Relaxed structures: TaNbV2O10

One point defect at a time was put into TaNbV2O10: O vacancy (site 7 of 10); O vacancy (site 8 of 10). The perfect cell has 28 atoms. Its lattice was held, and the atoms relaxed.

A neutral O vacancy (site 7 of 10) in TaNbV2O10 (P1), 28-atom cell, spin-polarized, relaxed in HSE06:
27
Lattice="0 -7.3995 0 7.2525 -1.8499 -0.2634 3.0481 1.8499 6.6955" pbc="T T T"
O 0.142 -3.747 0.044
O 4.743 -5.561 0.543
V 1.741 -7.39 0.724
V 1.82 -3.678 0.712
O 4.569 -1.854 0.831
O 1.982 -5.484 1.137
O 1.887 -1.924 1.248
V 3.764 -5.61 1.841
O 3.268 -7.306 2.048
O 3.225 -3.77 2.075
O 7.723 -1.799 2.338
V 3.407 -1.906 2.409
O 7.505 -5.591 2.466
O 4.806 -5.507 3.253
O 5.062 -1.871 3.306
Nb 6.787 -1.835 3.8
Nb 6.606 -5.547 3.918
O 2.57 -1.849 3.992
O 7.045 -3.698 4.431
O 7.018 0.007 4.481
O 8.432 -5.572 5.278
O 8.487 -1.828 5.283
Ta 8.963 -3.713 5.387
O 5.593 -5.596 6.021
Ta 8.524 0.003 6
O 5.697 -1.782 6.067
O 10.277 -7.375 6.405

A neutral O vacancy (site 7 of 10) in TaNbV2O10 (P1), 28-atom cell, spin-polarized, relaxed in PBEsol (doubtful: it relaxed to a cell whose proportions differ from the given one's by over 8%):
27
Lattice="0 -7.4158 0 7.2333 -1.854 -0.121 3.1692 1.854 6.633" pbc="T T T"
O 4.725 -5.613 0.588
V 1.746 -7.318 0.792
V 1.822 -3.6 0.826
O 4.587 -1.867 0.86
O 1.941 -5.522 1.236
O 1.904 -1.815 1.247
V 3.726 -5.703 1.926
O 3.256 0.02 2.129
O 3.249 -3.802 2.184
V 3.429 -2.012 2.427
O 7.717 -1.817 2.442
O 7.626 -5.546 2.455
O 4.9 -5.583 3.307
O 5.037 -1.876 3.337
Nb 6.687 -5.554 3.936
O 2.548 -1.862 3.903
Nb 6.772 -1.846 3.927
O 7.082 -3.709 4.501
O 7.103 0.016 4.516
O 8.582 -5.603 5.26
O 8.607 -1.811 5.291
Ta 9.013 -3.716 5.541
O 5.761 -5.556 6.028
Ta 8.69 0.007 5.98
O 5.862 -1.797 6.089
O 3.228 -5.528 6.604
O 3.334 -1.868 6.603

A neutral O vacancy (site 7 of 10) in TaNbV2O10 (P1), 28-atom cell, spin-polarized, relaxed in r2SCAN:
27
Lattice="0 -7.4218 0 7.2493 -1.8555 -0.1599 3.1411 1.8555 6.6653" pbc="T T T"
O 4.752 -5.598 0.589
V 1.746 -7.367 0.777
V 1.815 -3.635 0.77
O 4.593 -1.841 0.864
O 1.969 -5.509 1.203
O 1.871 -1.896 1.236
V 3.743 -5.662 1.913
O 3.28 -7.352 2.136
O 3.227 -3.789 2.135
V 3.441 -1.944 2.445
O 7.746 -1.824 2.401
O 7.572 -5.574 2.459
O 4.85 -5.526 3.315
O 5.079 -1.907 3.359
Nb 6.663 -5.562 3.94
Nb 6.807 -1.852 3.889
O 2.557 -1.837 3.946
O 7.092 -3.721 4.501
O 7.088 0.014 4.509
O 8.555 -5.603 5.271
O 8.589 -1.826 5.32
Ta 9.005 -3.73 5.516
Ta 8.655 0.007 6.004
O 5.738 -5.589 6.051
O 5.831 -1.793 6.083
O 3.166 -5.532 6.613
O 3.305 -1.931 6.653

A neutral O vacancy (site 8 of 10) in TaNbV2O10 (P1), 28-atom cell, spin-polarized, relaxed in HSE06:
27
Lattice="0 -7.3995 0 7.2525 -1.8499 -0.2634 3.0481 1.8499 6.6955" pbc="T T T"
O 0.226 -7.433 0.033
O 0.269 -3.693 0.132
O 4.767 -5.546 0.523
V 1.997 -3.687 0.547
O 4.774 -1.85 0.457
V 1.715 -7.388 0.935
O 1.983 -5.451 1.146
O 1.974 -1.942 1.146
O 3.359 -3.644 1.945
O 3.268 -0.075 2.008
O 7.861 -1.849 2.296
V 3.466 -1.884 2.447
V 3.438 -5.53 2.458
O 5.267 -5.547 3.121
O 5.17 -1.854 3.081
Nb 6.88 -1.856 3.745
O 2.71 -5.503 3.895
O 2.724 -1.907 3.852
O 7.167 -7.381 4.28
O 7.176 -3.711 4.307
Nb 6.49 -5.54 4.404
O 8.588 -1.87 5.142
O 8.565 -5.528 5.201
Ta 8.802 -0.006 5.709
Ta 8.828 -3.693 5.801
O 5.781 -1.84 5.83
O 5.673 -5.538 5.952

A neutral O vacancy (site 8 of 10) in TaNbV2O10 (P1), 28-atom cell, spin-polarized, relaxed in PBEsol (doubtful: it relaxed to a cell whose proportions differ from the given one's by over 8%):
27
Lattice="0 -7.4158 0 7.2333 -1.854 -0.121 3.1692 1.854 6.633" pbc="T T T"
O 0.216 -7.432 0.035
O 0.231 -3.706 0.183
O 4.703 -5.571 0.599
V 1.971 -3.656 0.601
O 4.711 -1.861 0.589
V 1.733 -7.341 1.027
O 1.966 -5.462 1.176
O 1.984 -1.921 1.18
O 3.338 -3.699 1.99
O 3.407 -0.044 2.023
V 3.493 -5.607 2.39
V 3.516 -1.891 2.423
O 7.969 -1.833 2.426
O 5.266 -5.536 3.145
O 5.251 -1.921 3.102
O 2.767 -5.58 3.85
O 2.818 -1.868 3.904
Nb 6.884 -1.863 3.89
O 7.243 -7.379 4.31
O 7.282 -3.742 4.324
Nb 6.576 -5.554 4.398
O 8.662 -5.556 5.239
O 8.661 -1.871 5.233
Ta 8.947 -3.711 5.817
O 5.882 -1.825 5.774
Ta 8.921 -0.008 5.784
O 5.792 -5.529 5.982

A neutral O vacancy (site 8 of 10) in TaNbV2O10 (P1), 28-atom cell, spin-polarized, relaxed in r2SCAN:
27
Lattice="0 -7.4218 0 7.2493 -1.8555 -0.1599 3.1411 1.8555 6.6653" pbc="T T T"
O 0.221 -0.073 0.042
O 0.23 -3.709 0.175
O 4.707 -5.58 0.571
V 1.965 -3.662 0.589
O 4.743 -1.853 0.552
V 1.735 -7.357 0.966
O 1.97 -5.447 1.193
O 1.972 -1.948 1.18
O 3.374 -3.668 1.99
O 3.305 -0.083 2.004
V 3.501 -5.578 2.429
O 7.915 -1.825 2.391
V 3.524 -1.91 2.465
O 5.327 -5.571 3.104
O 5.213 -1.871 3.117
Nb 6.911 -1.858 3.848
O 2.792 -5.561 3.896
O 2.776 -1.889 3.907
O 7.255 -7.397 4.331
O 7.274 -3.731 4.325
Nb 6.579 -5.558 4.386
O 8.653 -1.875 5.226
O 8.666 -5.557 5.255
Ta 8.916 -3.712 5.834
O 5.857 -1.83 5.815
Ta 8.901 -0.01 5.779
O 5.757 -5.518 5.943
